Tetragonal Au3AgNi2 from first principles

This crystal was derived from Au3AgCu2 (P4/mmm) by replacing Cu by Ni.

How was it computed?
We optimised the atoms and lattice with plane-wave r2SCAN in our DFT code, keeping the symmetry. We then ran PBEsol+SOC (VASP) on the result. For comparison we relaxed it with PBEsol (our DFT code).

Computing times, on virtual CPUs of a shared AMD EPYC server
Method | k-points | One run
r2SCAN (our DFT code) | 13×13×3 | 66 s on 1 CPU
r2SCAN (VASP) | 13×13×3 | not given
PBEsol (our DFT code) | 13×13×3 | 50 s on 1 CPU
PBEsol+SOC (VASP) | 13×13×3 | not given
HLE17 (VASP) | 13×13×3 | not given
r2SCAN+rVV10 (our DFT code) | 13×13×3 | 46 s on 1 CPU
HSE06 (our DFT code) | 11×11×3 | 45 s on 8 CPUs
One run is the wall time to compute the 6-atom cell from scratch, at fixed geometry with those k-points, plus any analysis of its bands, orbitals and charges, which differs between methods.

r2SCAN tends to overstate a metal's moments. The density of states is a broadened average over interpolated bands, and can be 20% or more from the value at the Fermi level itself. The spins were started parallel, and another order may lie lower.

Where are the atoms?
The crystal is tetragonal (P4/mmm). Its primitive cell in JSON:
{"lattice_angstrom": [[2.8958, 0.0, 0.0], [0.0, 2.8958, 0.0], [0.0, 0.0, 10.8087]], "species": ["Ni", "Ni", "Ag", "Au", "Au", "Au"], "fractional": [[0.0, 0.0, 0.3463], [0.0, 0.0, 0.6537], [0.0, 0.0, 0.0], [0.5, 0.5, 0.5], [0.5, 0.5, 0.1917], [0.5, 0.5, 0.8083]]}

What does the calculation predict?
Property | r2SCAN | PBEsol | PBEsol+SOC
Formation energy (eV/atom) | 0.066 | 0.043 | n/a
Spin moment per atom (μB) | 0.15 | 0.02 | 0.02
Volume per atom (Å³) | 15.11 | 14.69 | n/a
Bulk modulus (GPa) | n/a | 175 | n/a
Density of states at E_F (states/eV per atom) | 0.88 | 1.14 | 1.13
Shear modulus (GPa) | n/a | 34 | n/a

It has no band gap in r2SCAN, and the states at the Fermi level are mainly Ni d.

What is known of its stability?
At 0 K, r2SCAN finds no imaginary vibration at the zone centre. In r2SCAN it is unstable against its elements.